Relaxed structures: Ti2Pt3S5Se5

In Ti2Pt3S5Se5, every Ti atom was replaced by V, Zr, Sn or Hf. Each began in the structure of Ti2Pt3S5Se5, and the atoms and the lattice relaxed within its symmetry.

Ti2Pt3S5Se5 (P3m1), relaxed in rev-vdW-DF2 (VASP):
{"group": "P3m1", "cell": {"a": 3.597, "c": 26.895}, "sites": [["Pt", "1a", 0, 0, 0.4124], ["Pt", "1a", 0, 0, 0.6019], ["Pt", "1a", 0, 0, 0.7954], ["S", "1b", "1/3", "2/3", 0.0383], ["S", "1b", "1/3", "2/3", 0.8408], ["S", "1c", "2/3", "1/3", 0.556], ["S", "1c", "2/3", "1/3", 0.7503], ["S", "1c", "2/3", "1/3", 0.9384], ["Se", "1b", "1/3", "2/3", 0.2567], ["Se", "1b", "1/3", "2/3", 0.4639], ["Se", "1b", "1/3", "2/3", 0.6533], ["Se", "1c", "2/3", "1/3", 0.1439], ["Se", "1c", "2/3", "1/3", 0.3602], ["Ti", "1a", 0, 0, 0.2], ["Ti", "1a", 0, 0, 0.9885]]}

V2Pt3S5Se5 (P3m1), spin-polarized, relaxed in rev-vdW-DF2 (VASP):
{"group": "P3m1", "cell": {"a": 3.565, "c": 26.633}, "sites": [["Pt", "1a", 0, 0, 0.4061], ["Pt", "1a", 0, 0, 0.6025], ["Pt", "1a", 0, 0, 0.802], ["S", "1b", "1/3", "2/3", 0.0399], ["S", "1b", "1/3", "2/3", 0.8484], ["S", "1c", "2/3", "1/3", 0.5554], ["S", "1c", "2/3", "1/3", 0.7557], ["S", "1c", "2/3", "1/3", 0.9427], ["Se", "1b", "1/3", "2/3", 0.2515], ["Se", "1b", "1/3", "2/3", 0.4592], ["Se", "1b", "1/3", "2/3", 0.6551], ["Se", "1c", "2/3", "1/3", 0.1412], ["Se", "1c", "2/3", "1/3", 0.3528], ["V", "1a", 0, 0, 0.1962], ["V", "1a", 0, 0, 0.9912]]}

Zr2Pt3S5Se5 (P3m1), relaxed in rev-vdW-DF2 (VASP):
{"group": "P3m1", "cell": {"a": 3.683, "c": 26.921}, "sites": [["Pt", "1a", 0, 0, 0.421], ["Pt", "1a", 0, 0, 0.6025], ["Pt", "1a", 0, 0, 0.7856], ["S", "1b", "1/3", "2/3", 0.0372], ["S", "1b", "1/3", "2/3", 0.8294], ["S", "1c", "2/3", "1/3", 0.5581], ["S", "1c", "2/3", "1/3", 0.7423], ["S", "1c", "2/3", "1/3", 0.9293], ["Se", "1b", "1/3", "2/3", 0.2669], ["Se", "1b", "1/3", "2/3", 0.4705], ["Se", "1b", "1/3", "2/3", 0.6518], ["Se", "1c", "2/3", "1/3", 0.1454], ["Se", "1c", "2/3", "1/3", 0.3707], ["Zr", "1a", 0, 0, 0.2058], ["Zr", "1a", 0, 0, 0.9835]]}

Sn2Pt3S5Se5 (P3m1), relaxed in rev-vdW-DF2 (VASP):
{"group": "P3m1", "cell": {"a": 3.715, "c": 26.752}, "sites": [["Pt", "1a", 0, 0, 0.4235], ["Pt", "1a", 0, 0, 0.6036], ["Pt", "1a", 0, 0, 0.7847], ["S", "1b", "1/3", "2/3", 0.0352], ["S", "1b", "1/3", "2/3", 0.8282], ["S", "1c", "2/3", "1/3", 0.5596], ["S", "1c", "2/3", "1/3", 0.7418], ["S", "1c", "2/3", "1/3", 0.9246], ["Se", "1b", "1/3", "2/3", 0.2686], ["Se", "1b", "1/3", "2/3", 0.4726], ["Se", "1b", "1/3", "2/3", 0.6525], ["Se", "1c", "2/3", "1/3", 0.1451], ["Se", "1c", "2/3", "1/3", 0.3734], ["Sn", "1a", 0, 0, 0.2066], ["Sn", "1a", 0, 0, 0.98]]}

Hf2Pt3S5Se5 (P3m1), relaxed in rev-vdW-DF2 (VASP):
{"group": "P3m1", "cell": {"a": 3.67, "c": 27.132}, "sites": [["Hf", "1a", 0, 0, 0.2048], ["Hf", "1a", 0, 0, 0.9838], ["Pt", "1a", 0, 0, 0.421], ["Pt", "1a", 0, 0, 0.6027], ["Pt", "1a", 0, 0, 0.7861], ["S", "1b", "1/3", "2/3", 0.0364], ["S", "1b", "1/3", "2/3", 0.8298], ["S", "1c", "2/3", "1/3", 0.5585], ["S", "1c", "2/3", "1/3", 0.7429], ["S", "1c", "2/3", "1/3", 0.9309], ["Se", "1b", "1/3", "2/3", 0.2644], ["Se", "1b", "1/3", "2/3", 0.4704], ["Se", "1b", "1/3", "2/3", 0.6519], ["Se", "1c", "2/3", "1/3", 0.1456], ["Se", "1c", "2/3", "1/3", 0.3707]]}

Sn2Pt3S5Se5 (P3m1), held on the lattice of Ti2Pt3S5Se5, relaxed in r2SCAN+D3(BJ) (VASP):
{"group": "P3m1", "cell": {"a": 3.575, "c": 27.643}, "sites": [["Pt", "1a", 0, 0, 0.4191], ["Pt", "1a", 0, 0, 0.6033], ["Pt", "1a", 0, 0, 0.7887], ["S", "1b", "1/3", "2/3", 0.0377], ["S", "1b", "1/3", "2/3", 0.8325], ["S", "1c", "2/3", "1/3", 0.559], ["S", "1c", "2/3", "1/3", 0.7453], ["S", "1c", "2/3", "1/3", 0.9302], ["Se", "1b", "1/3", "2/3", 0.2632], ["Se", "1b", "1/3", "2/3", 0.4685], ["Se", "1b", "1/3", "2/3", 0.6524], ["Se", "1c", "2/3", "1/3", 0.1438], ["Se", "1c", "2/3", "1/3", 0.3689], ["Sn", "1a", 0, 0, 0.2034], ["Sn", "1a", 0, 0, 0.984]]}

Sn2Pt3S5Se5 (P3m1), held on the lattice of Ti2Pt3S5Se5, relaxed in rev-vdW-DF2 (VASP):
{"group": "P3m1", "cell": {"a": 3.597, "c": 26.895}, "sites": [["Pt", "1a", 0, 0, 0.4213], ["Pt", "1a", 0, 0, 0.6032], ["Pt", "1a", 0, 0, 0.787], ["S", "1b", "1/3", "2/3", 0.0386], ["S", "1b", "1/3", "2/3", 0.8322], ["S", "1c", "2/3", "1/3", 0.5575], ["S", "1c", "2/3", "1/3", 0.7422], ["S", "1c", "2/3", "1/3", 0.9261], ["Se", "1b", "1/3", "2/3", 0.2673], ["Se", "1b", "1/3", "2/3", 0.4723], ["Se", "1b", "1/3", "2/3", 0.6541], ["Se", "1c", "2/3", "1/3", 0.1422], ["Se", "1c", "2/3", "1/3", 0.3691], ["Sn", "1a", 0, 0, 0.2045], ["Sn", "1a", 0, 0, 0.9824]]}
